Relaxed structures: Ti2Mn2Co2GaAl

One point defect at a time was put into Ti2Mn2Co2GaAl: Co-on-Ti antisite (site 2 of 2); Al-on-Co antisite. The perfect cell has 32 atoms. Its lattice was held, and the atoms relaxed.

Ti2Mn2Co2GaAl (P-4m2), spin-polarized, relaxed in r2SCAN (doubtful):
{"group": "P-4m2", "cell": {"a": 4.243, "c": 6.012}, "sites": [["Al", "1d", 0, 0, 0.5], ["Co", "2g", 0, 0.5, 0.7462], ["Ga", "1b", 0.5, 0.5, 0], ["Mn", "2g", 0, 0.5, 0.2499], ["Ti", "1a", 0, 0, 0], ["Ti", "1c", 0.5, 0.5, 0.5]]}

Ti2Mn2Co2GaAl (P-4m2), spin-polarized, relaxed in r2SCAN+rVV10 (doubtful):
{"group": "P-4m2", "cell": {"a": 4.226, "c": 5.993}, "sites": [["Al", "1d", 0, 0, 0.5], ["Co", "2g", 0, 0.5, 0.7463], ["Ga", "1b", 0.5, 0.5, 0], ["Mn", "2g", 0, 0.5, 0.2499], ["Ti", "1a", 0, 0, 0], ["Ti", "1c", 0.5, 0.5, 0.5]]}

A neutral Co-on-Ti antisite (site 2 of 2) in Ti2Mn2Co2GaAl (P-4m2), 32-atom cell, spin-polarized, relaxed in r2SCAN (doubtful):
{"group": "I-4m2", "cell": {"a": 8.486, "c": 12.024}, "sites": [["Al", "8h", 0.2481, 0.2519, 0.75], ["Co", "2c", 0, 0.5, 0.25], ["Co", "8i", 0, 0.2484, 0.1248], ["Co", "8i", 0, 0.2515, 0.6275], ["Ga", "2a", 0, 0, 0], ["Ga", "2b", 0, 0, 0.5], ["Ga", "4f", 0, 0.5, 0.5046], ["Mn", "8i", 0, 0.2449, 0.8767], ["Mn", "8i", 0, 0.2673, 0.3681], ["Ti", "2d", 0, 0.5, 0.75], ["Ti", "4e", 0, 0, 0.2544], ["Ti", "8g", 0.2461, 0.2461, 0.5]]}

A neutral Co-on-Ti antisite (site 2 of 2) in Ti2Mn2Co2GaAl (P-4m2), 32-atom cell, spin-polarized, relaxed in PBEsol:
{"group": "I-4m2", "cell": {"a": 8.18, "c": 11.571}, "sites": [["Al", "8h", 0.2484, 0.2516, 0.25], ["Co", "2c", 0, 0.5, 0.25], ["Co", "8i", 0, 0.2485, 0.1244], ["Co", "8i", 0, 0.2504, 0.6269], ["Ga", "2a", 0, 0, 0], ["Ga", "2b", 0, 0, 0.5], ["Ga", "4f", 0, 0.5, 0.5007], ["Mn", "8i", 0, 0.2497, 0.8747], ["Mn", "8i", 0, 0.263, 0.3691], ["Ti", "2d", 0, 0.5, 0.75], ["Ti", "4e", 0, 0, 0.2521], ["Ti", "8g", 0.248, 0.248, 0.5]]}

A neutral Co-on-Ti antisite (site 2 of 2) in Ti2Mn2Co2GaAl (P-4m2), 32-atom cell, spin-polarized, relaxed in r2SCAN+rVV10 (doubtful):
{"group": "I-4m2", "cell": {"a": 8.453, "c": 11.986}, "sites": [["Al", "8h", 0.2483, 0.2517, 0.75], ["Co", "2c", 0, 0.5, 0.25], ["Co", "8i", 0, 0.2486, 0.1248], ["Co", "8i", 0, 0.2515, 0.6276], ["Ga", "2a", 0, 0, 0], ["Ga", "2b", 0, 0, 0.5], ["Ga", "4f", 0, 0.5, 0.5045], ["Mn", "8i", 0, 0.2452, 0.8766], ["Mn", "8i", 0, 0.267, 0.3682], ["Ti", "2d", 0, 0.5, 0.75], ["Ti", "4e", 0, 0, 0.2542], ["Ti", "8g", 0.2462, 0.2462, 0.5]]}

A neutral Al-on-Co antisite in Ti2Mn2Co2GaAl (P-4m2), 32-atom cell, spin-polarized, relaxed in r2SCAN (doubtful):
32
Lattice="0 8.4855 0 -8.4855 0 0 4.2428 4.2428 6.0118" pbc="T T T"
Ga -6.418 6.364 0.039
Ga -2.068 6.364 0.039
Ti -4.243 0.103 0.072
Ti -4.243 4.14 0.072
Mn -4.243 6.364 1.44
Mn -4.243 2.121 1.507
Co -6.395 4.268 1.523
Co -2.09 4.268 1.523
Mn 0 6.364 1.502
Co -6.395 8.461 1.523
Co -2.09 8.461 1.523
Mn 0 2.121 1.554
Ti -6.264 2.121 2.933
Ti -2.222 2.121 2.933
Al -4.243 4.264 3.016
Al 0 4.298 2.968
Ti -6.348 6.364 3.016
Ti -2.137 6.364 3.016
Al 0 8.431 2.968
Al -4.243 8.464 3.016
Co 0 6.364 4.446
Mn -2.083 4.203 4.506
Mn 2.083 4.203 4.506
Co -4.243 6.364 4.494
Mn -2.083 8.525 4.506
Mn 2.083 8.525 4.506
Co -4.243 10.607 4.525
Al 0 10.607 4.521
Ti -4.243 4.257 6.001
Ga -2.137 6.364 5.997
Ga 2.137 6.364 5.997
Ti -4.243 8.471 6.001

A neutral Al-on-Co antisite in Ti2Mn2Co2GaAl (P-4m2), 32-atom cell, spin-polarized, relaxed in PBEsol:
32
Lattice="0 8.1804 0 -8.1804 0 0 4.0902 4.0902 5.7856" pbc="T T T"
Ti 0 0.007 0.001
Ti 0 4.083 0.001
Ga -6.209 6.135 0.044
Ga -1.971 6.135 0.044
Ti -4.09 0.105 0.056
Ti -4.09 3.985 0.056
Mn -4.09 6.135 1.395
Mn -4.09 2.045 1.452
Mn 0 2.045 1.475
Co -6.132 4.098 1.457
Co -2.048 4.098 1.457
Mn 0 6.135 1.459
Co -6.132 8.173 1.457
Co -2.048 8.173 1.457
Ti -6.06 2.045 2.824
Ti -2.12 2.045 2.824
Al -4.09 4.107 2.907
Al 0 4.14 2.851
Ti -2.043 6.135 2.899
Ti 2.043 6.135 2.899
Al 0 8.13 2.851
Al -4.09 8.163 2.907
Mn -2.021 4.059 4.341
Mn 2.021 4.059 4.341
Co -4.09 6.135 4.318
Co 0 6.135 4.321
Mn -2.021 8.212 4.341
Mn 2.021 8.212 4.341
Co -4.09 10.225 4.329
Al 0 10.225 4.351
Ga -2.065 6.135 5.773
Ga 2.065 6.135 5.773

A neutral Al-on-Co antisite in Ti2Mn2Co2GaAl (P-4m2), 32-atom cell, spin-polarized, relaxed in r2SCAN+rVV10 (doubtful):
32
Lattice="0 8.4529 0 -8.4529 0 0 4.2265 4.2265 5.9931" pbc="T T T"
Ga -6.393 6.34 0.038
Ga -2.06 6.34 0.038
Ti -4.226 0.103 0.072
Ti -4.226 4.124 0.072
Mn -4.226 6.34 1.436
Mn -4.226 2.113 1.502
Mn 0 2.113 1.549
Co -6.369 4.251 1.518
Co -2.084 4.251 1.518
Mn 0 6.34 1.496
Co -6.369 8.428 1.518
Co -2.084 8.428 1.518
Ti -6.24 2.113 2.923
Ti -2.213 2.113 2.923
Al -4.226 4.248 3.007
Al 0 4.282 2.958
Ti -6.323 6.34 3.006
Ti -2.13 6.34 3.006
Al -4.226 8.432 3.007
Al 0 8.398 2.958
Co 0 6.34 4.434
Mn -2.075 4.188 4.492
Mn 2.075 4.188 4.492
Co -4.226 6.34 4.481
Mn -2.075 8.492 4.492
Mn 2.075 8.492 4.492
Co -4.226 10.566 4.51
Al 0 10.566 4.507
Ti -4.226 4.241 5.982
Ga -2.129 6.34 5.979
Ga 2.129 6.34 5.979
Ti -4.226 8.438 5.982
